Relaxed structures: CrRh3

Biaxial strain was applied to CrRh3 in the (001) plane. Positive strain is tensile. The atoms and the rest of the lattice relaxed, so that the only stress is the imposed one.

CrRh3 (Pm-3m), spin-polarized, relaxed in PBEsol (VASP):
{"group": "Pm-3m", "cell": {"a": 3.739}, "sites": [["Cr", "1a", 0, 0, 0], ["Rh", "3c", 0, 0.5, 0.5]]}

CrRh3 (Pm-3m), spin-polarized, relaxed in LDA (GPAW):
{"group": "Pm-3m", "cell": {"a": 3.713}, "sites": [["Cr", "1a", 0, 0, 0], ["Rh", "3c", 0, 0.5, 0.5]]}

CrRh3 (Pm-3m), spin-polarized, relaxed in mBEEF (VASP) (doubtful):
{"group": "Pm-3m", "cell": {"a": 3.763}, "sites": [["Cr", "1a", 0, 0, 0], ["Rh", "3c", 0, 0.5, 0.5]]}

CrRh3 (Pm-3m), spin-polarized, relaxed in r2SCAN (GPAW) (doubtful):
{"group": "Pm-3m", "cell": {"a": 3.804}, "sites": [["Cr", "1a", 0, 0, 0], ["Rh", "3c", 0, 0.5, 0.5]]}

CrRh3 (Pm-3m), -2% biaxial strain in the (001) plane, spin-polarized, relaxed in PBEsol (VASP):
{"group": "P4/mmm", "cell": {"a": 3.664, "c": 3.802}, "sites": [["Cr", "1a", 0, 0, 0], ["Rh", "1c", 0.5, 0.5, 0], ["Rh", "2e", 0, 0.5, 0.5]]}

CrRh3 (Pm-3m), -2% biaxial strain in the (001) plane, spin-polarized, relaxed in LDA (GPAW):
{"group": "P4/mmm", "cell": {"a": 3.639, "c": 3.778}, "sites": [["Cr", "1a", 0, 0, 0], ["Rh", "1c", 0.5, 0.5, 0], ["Rh", "2e", 0, 0.5, 0.5]]}

CrRh3 (Pm-3m), -2% biaxial strain in the (001) plane, spin-polarized, relaxed in r2SCAN (GPAW) (doubtful):
{"group": "P4/mmm", "cell": {"a": 3.728, "c": 3.871}, "sites": [["Cr", "1a", 0, 0, 0], ["Rh", "1c", 0.5, 0.5, 0], ["Rh", "2e", 0, 0.5, 0.5]]}

CrRh3 (Pm-3m), -1% biaxial strain in the (001) plane, spin-polarized, relaxed in PBEsol (VASP):
{"group": "P4/mmm", "cell": {"a": 3.701, "c": 3.771}, "sites": [["Cr", "1a", 0, 0, 0], ["Rh", "1c", 0.5, 0.5, 0], ["Rh", "2e", 0, 0.5, 0.5]]}

CrRh3 (Pm-3m), -1% biaxial strain in the (001) plane, spin-polarized, relaxed in LDA (GPAW):
{"group": "P4/mmm", "cell": {"a": 3.676, "c": 3.745}, "sites": [["Cr", "1a", 0, 0, 0], ["Rh", "1c", 0.5, 0.5, 0], ["Rh", "2e", 0, 0.5, 0.5]]}

CrRh3 (Pm-3m), -1% biaxial strain in the (001) plane, spin-polarized, relaxed in r2SCAN (GPAW) (doubtful):
{"group": "P4/mmm", "cell": {"a": 3.766, "c": 3.837}, "sites": [["Cr", "1a", 0, 0, 0], ["Rh", "1c", 0.5, 0.5, 0], ["Rh", "2e", 0, 0.5, 0.5]]}

CrRh3 (Pm-3m), +1% biaxial strain in the (001) plane, spin-polarized, relaxed in PBEsol (VASP):
{"group": "P4/mmm", "cell": {"a": 3.776, "c": 3.707}, "sites": [["Cr", "1a", 0, 0, 0], ["Rh", "1c", 0.5, 0.5, 0], ["Rh", "2e", 0, 0.5, 0.5]]}

CrRh3 (Pm-3m), +1% biaxial strain in the (001) plane, spin-polarized, relaxed in LDA (GPAW):
{"group": "P4/mmm", "cell": {"a": 3.75, "c": 3.682}, "sites": [["Cr", "1a", 0, 0, 0], ["Rh", "1c", 0.5, 0.5, 0], ["Rh", "2e", 0, 0.5, 0.5]]}

CrRh3 (Pm-3m), +1% biaxial strain in the (001) plane, spin-polarized, relaxed in r2SCAN (GPAW) (doubtful):
{"group": "P4/mmm", "cell": {"a": 3.842, "c": 3.771}, "sites": [["Cr", "1a", 0, 0, 0], ["Rh", "1c", 0.5, 0.5, 0], ["Rh", "2e", 0, 0.5, 0.5]]}

CrRh3 (Pm-3m), +2% biaxial strain in the (001) plane, spin-polarized, relaxed in PBEsol (VASP):
{"group": "P4/mmm", "cell": {"a": 3.814, "c": 3.677}, "sites": [["Cr", "1a", 0, 0, 0], ["Rh", "1c", 0.5, 0.5, 0], ["Rh", "2e", 0, 0.5, 0.5]]}

CrRh3 (Pm-3m), +2% biaxial strain in the (001) plane, spin-polarized, relaxed in LDA (GPAW):
{"group": "P4/mmm", "cell": {"a": 3.788, "c": 3.651}, "sites": [["Cr", "1a", 0, 0, 0], ["Rh", "1c", 0.5, 0.5, 0], ["Rh", "2e", 0, 0.5, 0.5]]}

CrRh3 (Pm-3m), +2% biaxial strain in the (001) plane, spin-polarized, relaxed in mBEEF (VASP) (doubtful):
{"group": "P4/mmm", "cell": {"a": 3.838, "c": 3.699}, "sites": [["Cr", "1a", 0, 0, 0], ["Rh", "1c", 0.5, 0.5, 0], ["Rh", "2e", 0, 0.5, 0.5]]}

CrRh3 (Pm-3m), +2% biaxial strain in the (001) plane, spin-polarized, relaxed in r2SCAN (GPAW) (doubtful):
{"group": "P4/mmm", "cell": {"a": 3.88, "c": 3.738}, "sites": [["Cr", "1a", 0, 0, 0], ["Rh", "1c", 0.5, 0.5, 0], ["Rh", "2e", 0, 0.5, 0.5]]}

CrRh3 (Pm-3m), +2% biaxial strain in the (001) plane, other dimensions held, spin-polarized, relaxed in PBEsol (VASP):
{"group": "P4/mmm", "cell": {"a": 3.814, "c": 3.739}, "sites": [["Cr", "1a", 0, 0, 0], ["Rh", "1c", 0.5, 0.5, 0], ["Rh", "2e", 0, 0.5, 0.5]]}

CrRh3 (Pm-3m), +2% biaxial strain in the (001) plane, other dimensions held, spin-polarized, relaxed in LDA (GPAW):
{"group": "P4/mmm", "cell": {"a": 3.788, "c": 3.713}, "sites": [["Cr", "1a", 0, 0, 0], ["Rh", "1c", 0.5, 0.5, 0], ["Rh", "2e", 0, 0.5, 0.5]]}

CrRh3 (Pm-3m), +2% biaxial strain in the (001) plane, other dimensions held, spin-polarized, relaxed in r2SCAN (GPAW) (doubtful):
{"group": "P4/mmm", "cell": {"a": 3.88, "c": 3.804}, "sites": [["Cr", "1a", 0, 0, 0], ["Rh", "1c", 0.5, 0.5, 0], ["Rh", "2e", 0, 0.5, 0.5]]}
